Computed properties of MgYRh4 (F-43m)

This crystal was built from MgLaRh4 (F-43m) by replacing La by Y.

Our DFT code relaxed the cell in r2SCAN, with our DFT code's soft PAW datasets, plane waves to 500 eV, Gaussian smearing of 0.1 eV. A copy was also relaxed with PBEsol (our DFT code).

Computing times, on virtual CPUs of a shared AMD EPYC server
Method | k-points | One run
r2SCAN (our DFT code) | 9×9×9 | 50 s on 1 CPU
PBEsol (our DFT code) | 9×9×9 | 25 s on 1 CPU
TM (VASP) | 9×9×9 | not given
r2SCAN+rVV10 (VASP) | 9×9×9 | not given
HSE06 (our DFT code) | 7×7×7 | 56 s on 4 CPUs
HSE12+SOC (our DFT code) | 7×7×7 | 2.4 min on 16 CPUs
PBEsol+DMFT (w2dynamics) | 14×14×14 | not given
One run is the wall time to compute the 6-atom cell from scratch, at fixed geometry with those k-points, plus any analysis of its bands, orbitals and charges, which differs between methods. DMFT's k-points and times are for primitive cells, which can have fewer atoms, and one run covers its bands and all the iterations of its loop.

The plasma energy is the unscreened one, from the bands' slopes on the Fermi surface, which was sampled on a fine grid of its own, and not on the k-mesh. It is not the plasmon's energy, which is shifted by transitions between bands. Among metals that have been measured, Drude fits to optical data mostly come within 10% of such values for simple and noble metals. They are up to about 40% lower for transition metals and their compounds, and lower still for strongly correlated ones. The resistivity is only the part that phonons cause in a perfect, ordered crystal, by the Boltzmann equation with harmonic phonons and no thermal expansion. In tests, half of 74 compounds measured 1.1 to 2 times r2SCAN's value, or 1.2 to 2.1 times PBEsol's, in part from their defects. A quarter measured more, carbides often several times as much, and a few about a third less than was computed.

data_MgYRh4
_symmetry_space_group_name_H-M 'F-43m'
_symmetry_Int_Tables_number 216
_cell_length_a 7.379
_cell_length_b 7.379
_cell_length_c 7.379
_cell_angle_alpha 90
_cell_angle_beta 90
_cell_angle_gamma 90
loop_
_atom_site_label
_atom_site_fract_x
_atom_site_fract_y
_atom_site_fract_z
Mg1 0.25 0.25 0.25
Rh1 0.1245 0.1245 0.6245
Y1 0 0 0

Property | r2SCAN | PBEsol
Formation energy (eV/atom) | −0.563 | −0.506
Volume per atom (Å³) | 16.74 | 16.46
Resistivity from phonons at 300 K (mean over directions), in μΩ cm | 30.2 | 32.7
Drude plasma energy (mean over directions), in eV | 4.61 | 4.38

It has no band gap in r2SCAN, and the states at the Fermi level are mainly Rh d. It has none in HSE06 or HSE12+SOC either. Dynamical mean-field theory (PBEsol+DMFT in w2dynamics; U = 4.5 eV and J = 0.67 eV on Rh d) describes the paramagnet at 600 K. Such results depend on U and J. The paramagnet is a Fermi liquid. It has a mass enhancement of 1.2 and no large unscreened d moment.

At 0 K, r2SCAN finds no imaginary vibration in a supercell of 48 atoms.